Relaxed structures: NiAuSn6

Films of NiAuSn6 with (10-10) faces were cut to different thicknesses. Each has the bulk's composition, and bare surfaces. The in-plane lattice was held at the bulk's, and all atoms relaxed.

NiAuSn6 (R-3), relaxed in r2SCAN+rVV10:
{"group": "R-3", "cell": {"a": 6.396, "c": 15.977}, "sites": [["Au", "3b", 0, 0, 0.5], ["Ni", "3a", 0, 0, 0], ["Sn", "18f", 0.0323, 0.7317, 0.7479]]}

The (10-10) surface of NiAuSn6 (R-3), 3.7 Å film, relaxed in r2SCAN:
16
Lattice="16.1193 0 0 0 6.4215 0 0 0 15.53" pbc="T T F"
Sn 8.707 4.482 6.356
Sn 0.49 0.816 6.527
Sn 7.314 0.778 6.703
Sn 5.298 5.053 6.872
Au 2.838 6.104 7.171
Ni 6.66 3.081 7.527
Sn 1.846 3.546 7.693
Sn 11.744 1.209 7.762
Sn 4.375 2.002 7.768
Sn 14.274 6.086 7.837
Ni 9.459 0.129 8.003
Au 13.281 3.528 8.359
Sn 10.821 4.579 8.659
Sn 8.805 2.433 8.827
Sn 15.629 2.395 9.003
Sn 7.412 5.15 9.174

The (10-10) surface of NiAuSn6 (R-3), 3.7 Å film, relaxed in PBEsol:
16
Lattice="15.9979 0 0 0 6.3745 0 0 0 15.53" pbc="T T F"
Sn 8.625 4.428 6.352
Sn 0.473 0.822 6.53
Sn 7.262 0.786 6.673
Sn 5.24 5.01 6.892
Au 2.797 6.061 7.175
Ni 6.626 3.066 7.541
Sn 1.861 3.513 7.695
Sn 11.624 1.247 7.771
Sn 4.374 1.94 7.76
Sn 14.137 6.049 7.835
Ni 9.372 0.121 7.989
Au 13.201 3.5 8.355
Sn 10.758 4.551 8.638
Sn 8.736 2.401 8.857
Sn 15.525 2.365 9
Sn 7.373 5.134 9.178

The (10-10) surface of NiAuSn6 (R-3), 3.7 Å film, relaxed in r2SCAN+rVV10:
16
Lattice="15.9768 0 0 0 6.3965 0 0 0 15.53" pbc="T T F"
Sn 8.674 4.457 6.378
Sn 0.467 0.828 6.512
Sn 7.269 0.776 6.678
Sn 5.254 5.029 6.801
Au 2.808 6.084 7.133
Ni 6.61 3.072 7.5
Sn 4.34 1.985 7.722
Sn 1.826 3.538 7.665
Sn 11.637 1.213 7.808
Sn 14.151 6.056 7.865
Ni 9.367 0.127 8.03
Au 13.169 3.511 8.397
Sn 10.723 4.566 8.729
Sn 8.708 2.422 8.853
Sn 15.51 2.37 9.018
Sn 7.303 5.138 9.152

The (10-10) surface of NiAuSn6 (R-3), 5.5 Å film, relaxed in r2SCAN:
24
Lattice="16.1193 0 0 0 6.4215 0 0 0 17.3702" pbc="T T F"
Sn 7.002 2.605 6.291
Sn 9.752 5.57 6.3
Sn 4.111 4.993 6.716
Sn 6.827 6.096 6.92
Sn 9.904 2.053 7.057
Sn 0.178 0.613 7.592
Au 11.703 4.112 7.556
Sn 14.407 4.621 7.99
Sn 12.875 1.506 8.089
Sn 4.038 2.487 8.432
Ni 6.188 3.962 8.361
Au 2.687 0 8.685
Ni 10.746 0 8.685
Sn 1.335 3.935 8.938
Ni 15.304 2.459 9.01
Sn 8.617 4.915 9.281
Sn 7.086 1.801 9.38
Au 9.789 2.309 9.814
Sn 5.195 5.809 9.778
Sn 11.589 4.369 10.313
Sn 14.665 0.325 10.45
Sn 1.262 1.429 10.654
Sn 11.74 0.852 11.07
Sn 14.49 3.817 11.079

The (10-10) surface of NiAuSn6 (R-3), 5.5 Å film, relaxed in PBEsol:
24
Lattice="15.9979 0 0 0 6.3745 0 0 0 17.3702" pbc="T T F"
Sn 9.556 5.533 6.289
Sn 6.877 2.871 6.447
Sn 4.143 4.909 6.825
Sn 9.757 2.034 7.061
Sn 6.707 6.273 7.068
Sn 0.211 0.44 7.476
Au 11.519 4.102 7.535
Sn 14.226 4.459 7.814
Sn 12.719 1.462 8.06
Sn 4.131 2.463 8.564
Ni 6.221 4.113 8.605
Au 2.666 0 8.685
Ni 10.665 0 8.685
Ni 15.109 2.262 8.765
Sn 1.202 3.911 8.807
Sn 8.611 4.913 9.311
Sn 7.105 1.915 9.556
Au 9.812 2.272 9.835
Sn 5.122 5.934 9.894
Sn 14.623 0.102 10.302
Sn 11.574 4.34 10.309
Sn 1.19 1.465 10.545
Sn 14.453 3.503 10.923
Sn 11.774 0.841 11.081

The (10-10) surface of NiAuSn6 (R-3), 5.5 Å film, relaxed in r2SCAN+rVV10:
24
Lattice="15.9768 0 0 0 6.3965 0 0 0 17.3702" pbc="T T F"
Sn 6.966 2.338 6.077
Sn 9.747 5.417 6.37
Sn 3.892 4.95 6.64
Sn 6.797 5.895 6.823
Sn 9.76 1.984 7.073
Au 11.711 3.977 7.594
Sn 0.051 0.827 7.657
Sn 12.817 1.402 8.043
Ni 5.934 3.795 7.998
Sn 3.842 2.393 8.241
Sn 14.36 4.612 8.181
Au 2.663 0 8.685
Ni 10.651 0 8.685
Sn 1.483 4.003 9.129
Sn 6.942 1.784 9.189
Sn 8.485 4.994 9.328
Ni 15.369 2.601 9.372
Sn 5.275 5.569 9.714
Au 9.592 2.42 9.776
Sn 11.542 4.412 10.297
Sn 14.506 0.502 10.548
Sn 1.434 1.446 10.73
Sn 11.556 0.98 11
Sn 14.336 4.058 11.293

The (10-10) surface of NiAuSn6 (R-3), 9.2 Å film, relaxed in r2SCAN:
40
Lattice="16.1193 0 0 0 6.4215 0 0 0 21.0504" pbc="T T F"
Sn 14.593 5.906 6.48
Sn 8.018 6.419 6.631
Sn 12.288 1.385 6.808
Sn 3.753 5.735 7.195
Sn 1.128 0.591 7.33
Sn 10.682 4.617 7.395
Au 13.283 3.836 7.673
Ni 10.16 0.518 7.997
Sn 5.47 1.754 7.989
Sn 8.7 2.567 7.958
Sn 6.565 4.779 8.62
Sn 1.82 3.135 8.74
Sn 14.715 1.744 8.909
Ni 4.236 3.889 8.915
Sn 15.073 5.185 9.481
Au 2.419 6.044 9.695
Sn 11.609 1.44 9.843
Sn 9.361 5.669 10.151
Sn 12.124 4.472 10.355
Ni 0 3.211 10.525
Au 8.06 3.211 10.525
Sn 3.995 1.95 10.695
Sn 6.758 0.752 10.899
Sn 4.51 4.981 11.207
Au 13.7 0.378 11.355
Sn 1.047 1.236 11.57
Ni 11.883 2.533 12.136
Sn 1.404 4.678 12.142
Sn 14.3 3.286 12.311
Sn 9.555 1.643 12.43
Sn 7.42 3.854 13.092
Sn 10.649 4.667 13.062
Ni 5.959 5.903 13.053
Au 2.836 2.585 13.377
Sn 5.437 1.804 13.655
Sn 14.992 5.831 13.72
Sn 12.366 0.686 13.856
Sn 3.831 5.036 14.243
Sn 8.102 0.002 14.419
Sn 1.526 0.515 14.57

The (10-10) surface of NiAuSn6 (R-3), 9.2 Å film, relaxed in PBEsol:
40
Lattice="15.9979 0 0 0 6.3745 0 0 0 21.0504" pbc="T T F"
Sn 14.462 5.934 6.438
Sn 7.926 6.352 6.698
Sn 12.165 1.463 6.768
Sn 1.139 0.511 7.322
Sn 10.638 4.601 7.316
Sn 3.763 5.649 7.311
Au 13.229 3.885 7.676
Ni 10.097 0.527 7.979
Sn 8.656 2.583 7.955
Sn 5.482 1.693 8.096
Sn 6.493 4.762 8.719
Sn 1.812 3.03 8.751
Sn 14.62 1.798 8.853
Ni 4.203 3.785 8.997
Sn 15.131 5.213 9.427
Sn 11.555 1.506 9.784
Au 2.309 5.928 9.762
Sn 9.285 5.64 10.091
Sn 12.117 4.554 10.299
Ni 0 3.187 10.525
Au 7.999 3.187 10.525
Sn 3.881 1.821 10.751
Sn 6.713 0.734 10.96
Au 13.689 0.446 11.288
Sn 4.443 4.869 11.266
Sn 0.867 1.161 11.623
Ni 11.795 2.589 12.054
Sn 1.378 4.576 12.197
Sn 9.505 1.613 12.331
Sn 14.186 3.345 12.3
Sn 10.516 4.682 12.955
Sn 7.342 3.791 13.096
Ni 5.901 5.847 13.072
Au 2.768 2.489 13.374
Sn 12.234 0.725 13.74
Sn 5.36 1.774 13.735
Sn 14.859 5.864 13.728
Sn 3.832 4.911 14.282
Sn 8.072 0.023 14.353
Sn 1.536 0.44 14.612

The (10-10) surface of NiAuSn6 (R-3), 9.2 Å film, relaxed in r2SCAN+rVV10:
40
Lattice="15.9768 0 0 0 6.3965 0 0 0 21.0504" pbc="T T F"
Sn 14.456 5.885 6.472
Sn 7.939 6.385 6.621
Sn 12.17 1.393 6.81
Sn 3.728 5.701 7.202
Sn 1.113 0.583 7.331
Sn 10.575 4.596 7.397
Au 13.163 3.839 7.697
Ni 10.063 0.515 8.003
Sn 5.423 1.748 8
Sn 8.599 2.55 7.959
Sn 6.51 4.786 8.642
Sn 1.797 3.117 8.732
Sn 14.583 1.752 8.904
Ni 4.198 3.868 8.931
Sn 14.983 5.186 9.469
Au 2.381 6.009 9.703
Sn 11.502 1.453 9.835
Sn 9.285 5.644 10.161
Sn 12.041 4.472 10.354
Ni 0 3.198 10.525
Au 7.988 3.198 10.525
Sn 3.935 1.924 10.697
Sn 6.692 0.752 10.889
Sn 4.475 4.944 11.216
Au 13.596 0.388 11.348
Sn 0.993 1.21 11.582
Ni 11.778 2.529 12.119
Sn 1.394 4.645 12.146
Sn 14.18 3.279 12.319
Sn 9.467 1.61 12.409
Ni 5.914 5.882 13.047
Sn 7.378 3.847 13.091
Sn 10.554 4.649 13.05
Au 2.814 2.557 13.353
Sn 5.402 1.8 13.654
Sn 14.863 5.814 13.719
Sn 12.249 0.695 13.848
Sn 3.807 5.003 14.24
Sn 8.038 0.011 14.43
Sn 1.52 0.511 14.578
